Crystal record: Fe3Pt2Ni (P3m1)

Fe3Pt2Ni was derived from Ru3Pt2Ni (P3m1; itself made from Ru by substitution) by replacing Ru by Fe.

r2SCAN: meta-GGA DFT (our DFT code), gave the structure
HSE06: hybrid DFT (our DFT code), relaxed for itself
PBEsol: plane-wave DFT (our DFT code), relaxed for itself
SevenNet-l3i5: machine-learned potential, relaxed for itself

Computing times, on virtual CPUs of a shared AMD EPYC server
Method | k-points | One run
r2SCAN (our DFT code) | 15×15×3 | 2.3 min on 1 CPU
PBEsol (our DFT code) | 15×15×3 | 78 s on 1 CPU
OFR2 (VASP) | 15×15×3 | not given
r2SCAN (our DFT code, second run) | 15×15×3 | 93 s on 1 CPU
HSE06 (our DFT code) | 12×12×3 | 3.6 min on 8 CPUs
SevenNet-l3i5 | n/a | under 1 s on 1 CPU
PBEsol+DMFT (w2dynamics) | 22×22×4 | not given
One run is the wall time to compute the 6-atom cell from scratch, at fixed geometry with those k-points, plus any analysis of its bands, orbitals and charges, which differs between methods. DMFT's k-points and times are for primitive cells, which can have fewer atoms, and one run covers its bands and all the iterations of its loop.

A machine-learned potential finds that this structure, once disturbed, distorts and gains at least 24 meV per atom. r2SCAN tends to overstate a metal's moments. HSE06 tends to make a metal's bands too wide and its moments too large, so a GGA is often nearer to measurement. The density of states is a broadened average over interpolated bands, and can be 20% or more from the value at the Fermi level itself. Bulk Fe3Pt2Ni was computed with parallel spins. At its relaxed geometry under PBEsol, the lower of two antiparallel starts ends within 15 meV per magnetic atom, so the true order is left open.

The crystal is trigonal, P3m1 (No. 156), with a = 2.688 Å, c = 12.695 Å. Its sites are Ni 1b (1/3, 2/3, 0.7613); Fe 1b (1/3, 2/3, 0.0732), 1b (1/3, 2/3, 0.4188), 1c (2/3, 1/3, 0.9114); Pt 1c (2/3, 1/3, 0.2460), 1c (2/3, 1/3, 0.5893).

Property | r2SCAN | HSE06 | PBEsol | SevenNet-l3i5
Formation energy (eV/atom) | −0.067 | −0.184 | 0.015 | 0.004
Spin moment per atom (μB) | 1.75 | 1.88 | 1.56 | n/a
Volume per atom (Å³) | 13.24 | 13.54 | 12.78 | 13.63
Bulk modulus (GPa) | n/a | n/a | n/a | 284
Density of states at E_F (states/eV per atom) | 0.83 | 0.36 | 0.97 | n/a

It has no band gap in r2SCAN. It has none in HSE06 either. Dynamical mean-field theory (PBEsol+DMFT in w2dynamics; U = 6.6 eV and J = 0.82 eV on Fe d; U = 8.5 eV and J = 0.93 eV on Ni d) describes the paramagnet at 600 K. Such results depend on U and J. The paramagnet is a bad metal, in which d electrons of Fe scatter too strongly to form quasiparticles, so it has no mass enhancement. It has unscreened d moments of up to 2.6 μB.

At 0 K, SevenNet-l3i5 finds no imaginary vibration at the zone centre.